Relaxed structures: Pt3Pd2Zn4

One point defect at a time was put into Pt3Pd2Zn4: Zn vacancy (next to 3 Pd, 4 Pt and 1 Zn); Pd vacancy. The perfect cell has 36 atoms. Its lattice was held, and the atoms relaxed.

Pt3Pd2Zn4 (P-3m1), relaxed in r2SCAN+SOC:
{"group": "P-3m1", "cell": {"a": 4.281, "c": 8.067}, "sites": [["Pd", "2d", "1/3", "2/3", 0.2129], ["Pt", "1a", 0, 0, 0], ["Pt", "2d", "1/3", "2/3", 0.5771], ["Zn", "2c", 0, 0, 0.3349], ["Zn", "2d", "1/3", "2/3", 0.8917]]}

A neutral Zn vacancy (next to 3 Pd, 4 Pt and 1 Zn) in Pt3Pd2Zn4 (P-3m1), 36-atom cell, relaxed in r2SCAN:
{"group": "P3m1", "cell": {"a": 8.567, "c": 8.067}, "sites": [["Pd", "1b", "1/3", "2/3", 0.213], ["Pd", "1c", "2/3", "1/3", 0.7963], ["Pd", "3d", 0.1633, 0.3267, 0.7863], ["Pd", "3d", 0.3266, 0.1633, 0.2231], ["Pt", "1a", 0, 0, 0.0047], ["Pt", "1b", "1/3", "2/3", 0.5794], ["Pt", "1c", "2/3", "1/3", 0.4299], ["Pt", "3d", 0.1675, 0.3349, 0.4231], ["Pt", "3d", 0.335, 0.1675, 0.5863], ["Pt", "3d", 0.5, 0, 0.0047], ["Zn", "1a", 0, 0, 0.5051], ["Zn", "1b", "1/3", "2/3", 0.8915], ["Zn", "1c", "2/3", "1/3", 0.1179], ["Zn", "3d", 0.0011, 0.5006, 0.6713], ["Zn", "3d", 0.1651, 0.3303, 0.1094], ["Zn", "3d", 0.3303, 0.1651, 0.9], ["Zn", "3d", 0.5005, 0.0011, 0.3381]]}

A neutral Zn vacancy (next to 3 Pd, 4 Pt and 1 Zn) in Pt3Pd2Zn4 (P-3m1), 36-atom cell, relaxed in PBEsol:
{"group": "P3m1", "cell": {"a": 8.529, "c": 8.011}, "sites": [["Pd", "1b", "1/3", "2/3", 0.2139], ["Pd", "1c", "2/3", "1/3", 0.7955], ["Pd", "3d", 0.1628, 0.3257, 0.7841], ["Pd", "3d", 0.3257, 0.1628, 0.2253], ["Pt", "1a", 0, 0, 0.0047], ["Pt", "1b", "1/3", "2/3", 0.5779], ["Pt", "1c", "2/3", "1/3", 0.4314], ["Pt", "3d", 0, 0.5, 0.0047], ["Pt", "3d", 0.1673, 0.3347, 0.4235], ["Pt", "3d", 0.3348, 0.1674, 0.5859], ["Zn", "1a", 0, 0, 0.505], ["Zn", "1b", "1/3", "2/3", 0.8912], ["Zn", "1c", "2/3", "1/3", 0.1181], ["Zn", "3d", 0.0012, 0.5006, 0.6709], ["Zn", "3d", 0.1653, 0.3305, 0.1084], ["Zn", "3d", 0.3305, 0.1653, 0.901], ["Zn", "3d", 0.5006, 0.0012, 0.3385]]}

A neutral Zn vacancy (next to 3 Pd, 4 Pt and 1 Zn) in Pt3Pd2Zn4 (P-3m1), 36-atom cell, relaxed in r2SCAN+SOC:
{"group": "P3m1", "cell": {"a": 8.561, "c": 8.067}, "sites": [["Pd", "1a", 0, 0, 0.7962], ["Pd", "1c", "2/3", "1/3", 0.2132], ["Pd", "3d", 0.0071, 0.5036, 0.7857], ["Pd", "3d", 0.1702, 0.3404, 0.2237], ["Pt", "1a", 0, 0, 0.4308], ["Pt", "1b", "1/3", "2/3", 0.0046], ["Pt", "1c", "2/3", "1/3", 0.5785], ["Pt", "3d", 0.1658, 0.3315, 0.5856], ["Pt", "3d", 0.3333, 0.1667, 0.0047], ["Pt", "3d", 0.5008, 0.0017, 0.4238], ["Zn", "1a", 0, 0, 0.1181], ["Zn", "1b", "1/3", "2/3", 0.5048], ["Zn", "1c", "2/3", "1/3", 0.8912], ["Zn", "3d", 0.003, 0.5015, 0.1094], ["Zn", "3d", 0.1682, 0.3363, 0.9], ["Zn", "3d", 0.3322, 0.1661, 0.3379], ["Zn", "3d", 0.3346, 0.1673, 0.6715]]}

A neutral Pd vacancy in Pt3Pd2Zn4 (P-3m1), 36-atom cell, relaxed in r2SCAN:
{"group": "P3m1", "cell": {"a": 8.567, "c": 8.067}, "sites": [["Pd", "1a", 0, 0, 0.7795], ["Pd", "3d", 0.1662, 0.3325, 0.2123], ["Pd", "3d", 0.5011, 0.0021, 0.7909], ["Pt", "1a", 0, 0, 0.4173], ["Pt", "1b", "1/3", "2/3", 0.0023], ["Pt", "1c", "2/3", "1/3", 0.5741], ["Pt", "3d", 0.0037, 0.5018, 0.4259], ["Pt", "3d", 0.1657, 0.3314, 0.5784], ["Pt", "3d", 0.332, 0.166, 0.9978], ["Zn", "1a", 0, 0, 0.1042], ["Zn", "1b", "1/3", "2/3", 0.3319], ["Zn", "1b", "1/3", "2/3", 0.6672], ["Zn", "1c", "2/3", "1/3", 0.9012], ["Zn", "3d", 0.1673, 0.3346, 0.8922], ["Zn", "3d", 0.3353, 0.1677, 0.6619], ["Zn", "3d", 0.3457, 0.1729, 0.329], ["Zn", "3d", 0.5071, 0.0141, 0.1144]]}

A neutral Pd vacancy in Pt3Pd2Zn4 (P-3m1), 36-atom cell, relaxed in PBEsol:
{"group": "P3m1", "cell": {"a": 8.529, "c": 8.011}, "sites": [["Pd", "1a", 0, 0, 0.7782], ["Pd", "3d", 0.1661, 0.3323, 0.2137], ["Pd", "3d", 0.5011, 0.0022, 0.79], ["Pt", "1a", 0, 0, 0.4178], ["Pt", "1b", "1/3", "2/3", 0.0025], ["Pt", "1c", "2/3", "1/3", 0.5726], ["Pt", "3d", 0.0045, 0.5022, 0.4276], ["Pt", "3d", 0.1655, 0.331, 0.5773], ["Pt", "3d", 0.3313, 0.1656, 0.9971], ["Zn", "1a", 0, 0, 0.1036], ["Zn", "1b", "1/3", "2/3", 0.3321], ["Zn", "1b", "1/3", "2/3", 0.6663], ["Zn", "1c", "2/3", "1/3", 0.902], ["Zn", "3d", 0.1673, 0.3347, 0.8924], ["Zn", "3d", 0.3355, 0.1677, 0.6616], ["Zn", "3d", 0.3465, 0.1733, 0.3294], ["Zn", "3d", 0.5071, 0.0142, 0.1145]]}

A neutral Pd vacancy in Pt3Pd2Zn4 (P-3m1), 36-atom cell, relaxed in r2SCAN+SOC:
{"group": "P3m1", "cell": {"a": 8.561, "c": 8.067}, "sites": [["Pd", "1b", "1/3", "2/3", 0.7792], ["Pd", "3d", 0.001, 0.5005, 0.2126], ["Pd", "3d", 0.3313, 0.1656, 0.7909], ["Pt", "1a", 0, 0, 0.5723], ["Pt", "1b", "1/3", "2/3", 0.4178], ["Pt", "1c", "2/3", "1/3", 0.0022], ["Pt", "3d", 0.0024, 0.5012, 0.5774], ["Pt", "3d", 0.1675, 0.3349, 0.9976], ["Pt", "3d", 0.3375, 0.1687, 0.4273], ["Zn", "1a", 0, 0, 0.9012], ["Zn", "1b", "1/3", "2/3", 0.1042], ["Zn", "1c", "2/3", "1/3", 0.3312], ["Zn", "1c", "2/3", "1/3", 0.6668], ["Zn", "3d", 0.16, 0.3199, 0.3286], ["Zn", "3d", 0.1655, 0.3311, 0.6623], ["Zn", "3d", 0.3187, 0.1594, 0.1151], ["Zn", "3d", 0.5006, 0.0013, 0.892]]}
